Relaxed structures: PtNiGe2

The amount of Au in PtNiGe2 was varied, by putting it in place of one Pt atom in cells of 32 and 16 atoms. In each cell the atoms and the lattice relaxed.

PtNiGe2 (P21/m), relaxed in r2SCAN:
{"group": "P2_1/m", "cell": {"a": 5.458, "b": 3.602, "c": 6.064, "beta": 90.01}, "sites": [["Ge", "2e", 0.1733, 0.25, 0.4119], ["Ge", "2e", 0.2897, 0.75, 0.917], ["Ni", "2e", 0.0034, 0.25, 0.8037], ["Pt", "2e", 0.4996, 0.25, 0.6995]]}

PtNiGe2 (P21/m), relaxed in r2SCAN+rVV10:
{"group": "P2_1/m", "cell": {"a": 5.446, "b": 3.588, "c": 6.033, "beta": 90.05}, "sites": [["Ge", "2e", 0.1721, 0.25, 0.4115], ["Ge", "2e", 0.2907, 0.75, 0.917], ["Ni", "2e", 0.0042, 0.25, 0.805], ["Pt", "2e", 0.4997, 0.75, 0.3016]]}

Au substituting for Pt in PtNiGe2 (P21/m), 12.5% Au, relaxed in r2SCAN:
32
Lattice="-5.4461 0 -6.0755 5.4501 0 -6.0794 5.4481 -7.2572 -0.002" pbc="T T T"
Ni -0.006 -0.946 -10.959
Pt 2.733 -4.542 -10.329
Ge 6.357 -6.35 -9.706
Ge 0.961 -2.722 -9.651
Ge 4.507 -4.532 -8.57
Ge -0.941 -0.911 -8.568
Pt 2.723 -6.35 -7.905
Au 8.186 -6.35 -7.906
Pt 2.726 -2.707 -7.901
Ni 5.479 -6.35 -7.289
Ni 0.016 -2.721 -7.26
Ni 5.464 -2.722 -7.262
Ge 1.57 -4.536 -6.601
Ge 6.988 -4.497 -6.557
Ge -3.878 -0.907 -6.599
Ge 1.54 -0.946 -6.555
Ge 3.876 -6.35 -5.579
Ge -1.583 -2.723 -5.566
Ge 3.865 -2.72 -5.568
Ge 9.405 -6.35 -5.509
Ni -0.008 -4.496 -4.881
Ni 5.411 -4.531 -4.867
Ni -0.037 -0.912 -4.865
Pt 2.722 -4.543 -4.266
Pt -2.726 -0.9 -4.264
Pt 2.731 -0.901 -4.251
Ge 6.392 -6.35 -3.585
Ge 0.959 -2.721 -3.573
Ge 4.537 -4.493 -2.529
Ge -0.911 -0.95 -2.527
Pt 2.724 -2.736 -1.823
Ni 5.452 -6.35 -1.233

Au substituting for Pt in PtNiGe2 (P21/m), 12.5% Au, relaxed in PBEsol:
32
Lattice="-5.43 0 -6.0073 5.4396 0 -6.0162 5.4348 -7.2434 -0.0045" pbc="T T T"
Ni -0.014 -0.941 -10.866
Pt 2.722 -4.531 -10.195
Ge 6.329 -6.338 -9.622
Ge 0.947 -2.715 -9.568
Ge 4.516 -4.523 -8.46
Ge -0.919 -0.909 -8.456
Au 8.177 -6.338 -7.853
Pt 2.73 -6.338 -7.843
Pt 2.732 -2.702 -7.838
Ni 5.481 -6.338 -7.184
Ni 0.032 -2.715 -7.16
Ni 5.467 -2.718 -7.165
Ge 1.585 -4.528 -6.539
Ge 6.995 -4.493 -6.498
Ge -3.85 -0.905 -6.535
Ge 1.56 -0.94 -6.494
Ge 3.852 -6.338 -5.513
Ge -1.591 -2.717 -5.496
Ge 3.844 -2.716 -5.501
Ge 9.356 -6.338 -5.45
Ni -0.019 -4.492 -4.854
Ni 5.388 -4.524 -4.841
Ni -0.047 -0.908 -4.836
Pt 2.708 -4.535 -4.197
Pt -2.727 -0.897 -4.193
Pt 2.717 -0.902 -4.183
Ge 6.363 -6.338 -3.567
Ge 0.942 -2.718 -3.556
Ge 4.544 -4.485 -2.485
Ge -0.891 -0.947 -2.48
Pt 2.727 -2.731 -1.827
Ni 5.451 -6.338 -1.194

Au substituting for Pt in PtNiGe2 (P21/m), 25% Au, relaxed in r2SCAN:
16
Lattice="-5.431 3.6421 0.0019 5.431 3.6421 -0.0019 0.0018 3.6421 -6.1344" pbc="T T T"
Ge -1.473 4.553 -5.565
Ge -1.572 8.195 -5.623
Ni -0.027 6.419 -4.89
Ni -0.027 9.97 -4.89
Pt -2.715 6.361 -4.318
Pt 2.716 6.386 -4.32
Ge 0.939 4.553 -3.672
Ge 0.955 8.195 -3.59
Ge -0.916 2.785 -2.548
Ge -0.916 6.32 -2.548
Pt -2.716 4.553 -1.824
Au 2.727 4.553 -1.831
Ni -0.012 0.911 -1.262
Ni 0.037 4.553 -1.206
Ge 1.508 2.681 -0.494
Ge 1.508 6.424 -0.494

Au substituting for Pt in PtNiGe2 (P21/m), 25% Au, relaxed in PBEsol:
16
Lattice="-5.4341 3.6327 0.0034 5.4341 3.6327 -0.0034 0.0036 3.6327 -6.0456" pbc="T T T"
Ge -1.514 4.541 -5.48
Ge -1.592 8.174 -5.532
Ni -0.039 6.398 -4.856
Ni -0.039 9.949 -4.856
Pt -2.723 6.348 -4.218
Pt 2.711 6.367 -4.222
Ge 0.92 4.541 -3.643
Ge 0.934 8.174 -3.558
Ge -0.892 2.78 -2.489
Ge -0.892 6.302 -2.489
Pt -2.71 4.541 -1.826
Au 2.736 4.541 -1.844
Ni -0.003 0.908 -1.207
Ni 0.053 4.541 -1.151
Ge 1.54 2.679 -0.496
Ge 1.54 6.403 -0.496

Au substituting for Pt in PtNiGe2 (P21/m), 25% Au, relaxed in r2SCAN+rVV10:
16
Lattice="-5.4271 3.6265 0.0031 5.4271 3.6265 -0.0031 0.0032 3.6265 -6.0904" pbc="T T T"
Ge -1.576 8.16 -5.582
Ge -1.485 4.533 -5.525
Ni -0.031 6.39 -4.868
Ni -0.031 9.929 -4.868
Pt -2.715 6.336 -4.274
Pt 2.712 6.357 -4.277
Ge 0.929 4.533 -3.648
Ge 0.945 8.16 -3.568
Ge -0.905 2.773 -2.525
Ge -0.905 6.293 -2.525
Pt -2.711 4.533 -1.821
Au 2.728 4.533 -1.831
Ni -0.008 0.907 -1.24
Ni 0.043 4.533 -1.185
Ge 1.518 2.672 -0.492
Ge 1.518 6.394 -0.492
